Relaxed structures: BaGaBO3F2

In BaGaBO3F2, one Ga atom in 6 was replaced by Zn or Cd. All runs used one cell of 48 atoms, in which the atoms and the lattice relaxed.

BaGaBO3F2 (P63/m), relaxed in HSE06:
{"group": "P6_3/m", "cell": {"a": 4.899, "c": 9.711}, "sites": [["B", "2c", "1/3", "2/3", 0.25], ["Ba", "2b", 0, 0, 0], ["F", "4f", "1/3", "2/3", 0.5483], ["Ga", "2d", "1/3", "2/3", 0.75], ["O", "6h", 0.0651, 0.688, 0.25]]}

Zn substituting for Ga in BaGaBO3F2 (P63/m), 1 in 6, spin-polarized, relaxed in r2SCAN:
{"group": "P-6", "cell": {"a": 8.494, "c": 9.566}, "sites": [["B", "1b", 0, 0, 0.5], ["B", "1d", "1/3", "2/3", 0.5], ["B", "1f", "2/3", "1/3", 0.5], ["B", "3j", 0.3387, 0.0013, 0], ["Ba", "6l", 0.0003, 0.6704, 0.2502], ["F", "2g", 0, 0, 0.2071], ["F", "2h", "1/3", "2/3", 0.2036], ["F", "2i", "2/3", "1/3", 0.2032], ["F", "6l", 0.0002, 0.3349, 0.2957], ["Ga", "1c", "1/3", "2/3", 0], ["Ga", "1e", "2/3", "1/3", 0], ["Ga", "3k", 0.3349, 0.0001, 0.5], ["O", "3j", 0.1842, 0.4155, 0], ["O", "3j", 0.2641, 0.1104, 0], ["O", "3j", 0.5252, 0.0809, 0], ["O", "3k", 0.0835, 0.8972, 0.5], ["O", "3k", 0.1472, 0.586, 0.5], ["O", "3k", 0.4804, 0.2515, 0.5], ["Zn", "1a", 0, 0, 0]]}

Zn substituting for Ga in BaGaBO3F2 (P63/m), 1 in 6, spin-polarized, relaxed in PBEsol:
{"group": "P-6", "cell": {"a": 8.464, "c": 9.496}, "sites": [["B", "1b", 0, 0, 0.5], ["B", "1d", "1/3", "2/3", 0.5], ["B", "1f", "2/3", "1/3", 0.5], ["B", "3j", 0.338, 0.0011, 0], ["Ba", "6l", 0.0002, 0.6711, 0.2502], ["F", "2g", 0, 0, 0.2102], ["F", "2h", "1/3", "2/3", 0.2055], ["F", "2i", "2/3", "1/3", 0.2051], ["F", "6l", 0.0003, 0.335, 0.2937], ["Ga", "1c", "1/3", "2/3", 0], ["Ga", "1e", "2/3", "1/3", 0], ["Ga", "3k", 0, 0.335, 0.5], ["O", "3j", 0.1855, 0.4136, 0], ["O", "3j", 0.2646, 0.1124, 0], ["O", "3j", 0.5255, 0.0792, 0], ["O", "3k", 0.0816, 0.8942, 0.5], ["O", "3k", 0.1462, 0.5881, 0.5], ["O", "3k", 0.4794, 0.2533, 0.5], ["Zn", "1a", 0, 0, 0]]}

Zn substituting for Ga in BaGaBO3F2 (P63/m), 1 in 6, spin-polarized, relaxed in r2SCAN+D3(BJ):
{"group": "P-6", "cell": {"a": 8.472, "c": 9.491}, "sites": [["B", "1b", 0, 0, 0.5], ["B", "1d", "1/3", "2/3", 0.5], ["B", "1f", "2/3", "1/3", 0.5], ["B", "3j", 0.3386, 0.0013, 0], ["Ba", "6l", 0.0003, 0.6703, 0.2501], ["F", "2g", 0, 0, 0.2079], ["F", "2h", "1/3", "2/3", 0.205], ["F", "2i", "2/3", "1/3", 0.2046], ["F", "6l", 0.0002, 0.3348, 0.2944], ["Ga", "1c", "1/3", "2/3", 0], ["Ga", "1e", "2/3", "1/3", 0], ["Ga", "3k", 0.3349, 0.0001, 0.5], ["O", "3j", 0.1845, 0.4151, 0], ["O", "3j", 0.2645, 0.1112, 0], ["O", "3j", 0.5253, 0.0805, 0], ["O", "3k", 0.083, 0.8964, 0.5], ["O", "3k", 0.1469, 0.5864, 0.5], ["O", "3k", 0.4801, 0.252, 0.5], ["Zn", "1a", 0, 0, 0]]}

Cd substituting for Ga in BaGaBO3F2 (P63/m), 1 in 6, spin-polarized, relaxed in r2SCAN:
{"group": "P-6", "cell": {"a": 8.526, "c": 9.646}, "sites": [["B", "1b", 0, 0, 0.5], ["B", "1d", "1/3", "2/3", 0.5], ["B", "1f", "2/3", "1/3", 0.5], ["B", "3j", 0.3499, 0.0037, 0], ["Ba", "6l", 0, 0.6714, 0.2538], ["Cd", "1a", 0, 0, 0], ["F", "2g", 0, 0, 0.2296], ["F", "2h", "1/3", "2/3", 0.2014], ["F", "2i", "2/3", "1/3", 0.2013], ["F", "6l", 0.3378, 0.0002, 0.2972], ["Ga", "1c", "1/3", "2/3", 0], ["Ga", "1e", "2/3", "1/3", 0], ["Ga", "3k", 0, 0.335, 0.5], ["O", "3j", 0.1798, 0.4157, 0], ["O", "3j", 0.2858, 0.121, 0], ["O", "3j", 0.5348, 0.0796, 0], ["O", "3k", 0.085, 0.8986, 0.5], ["O", "3k", 0.1477, 0.5858, 0.5], ["O", "3k", 0.4809, 0.2512, 0.5]]}

Cd substituting for Ga in BaGaBO3F2 (P63/m), 1 in 6, spin-polarized, relaxed in PBEsol:
{"group": "P-6", "cell": {"a": 8.499, "c": 9.557}, "sites": [["B", "1b", 0, 0, 0.5], ["B", "1d", "1/3", "2/3", 0.5], ["B", "1f", "2/3", "1/3", 0.5], ["B", "3j", 0.3487, 0.0035, 0], ["Ba", "6l", 0.3291, 0.3289, 0.2534], ["Cd", "1a", 0, 0, 0], ["F", "2g", 0, 0, 0.2305], ["F", "2h", "1/3", "2/3", 0.2038], ["F", "2i", "2/3", "1/3", 0.2037], ["F", "6l", 0.3371, 0, 0.295], ["Ga", "1c", "1/3", "2/3", 0], ["Ga", "1e", "2/3", "1/3", 0], ["Ga", "3k", 0.0002, 0.3349, 0.5], ["O", "3j", 0.1811, 0.414, 0], ["O", "3j", 0.2857, 0.1228, 0], ["O", "3j", 0.5346, 0.0782, 0], ["O", "3k", 0.0827, 0.8954, 0.5], ["O", "3k", 0.1468, 0.5876, 0.5], ["O", "3k", 0.4799, 0.2528, 0.5]]}

Cd substituting for Ga in BaGaBO3F2 (P63/m), 1 in 6, spin-polarized, relaxed in r2SCAN+D3(BJ):
{"group": "P-6", "cell": {"a": 8.503, "c": 9.569}, "sites": [["B", "1b", 0, 0, 0.5], ["B", "1d", "1/3", "2/3", 0.5], ["B", "1f", "2/3", "1/3", 0.5], ["B", "3j", 0.3496, 0.0036, 0], ["Ba", "6l", 0.0001, 0.6714, 0.2538], ["Cd", "1a", 0, 0, 0], ["F", "2g", 0, 0, 0.2308], ["F", "2h", "1/3", "2/3", 0.2027], ["F", "2i", "2/3", "1/3", 0.2026], ["F", "6l", 0.3376, 0.0002, 0.2959], ["Ga", "1c", "1/3", "2/3", 0], ["Ga", "1e", "2/3", "1/3", 0], ["Ga", "3k", 0, 0.3349, 0.5], ["O", "3j", 0.1802, 0.4152, 0], ["O", "3j", 0.2861, 0.1217, 0], ["O", "3j", 0.5348, 0.0792, 0], ["O", "3k", 0.0845, 0.8978, 0.5], ["O", "3k", 0.1475, 0.5862, 0.5], ["O", "3k", 0.4806, 0.2516, 0.5]]}
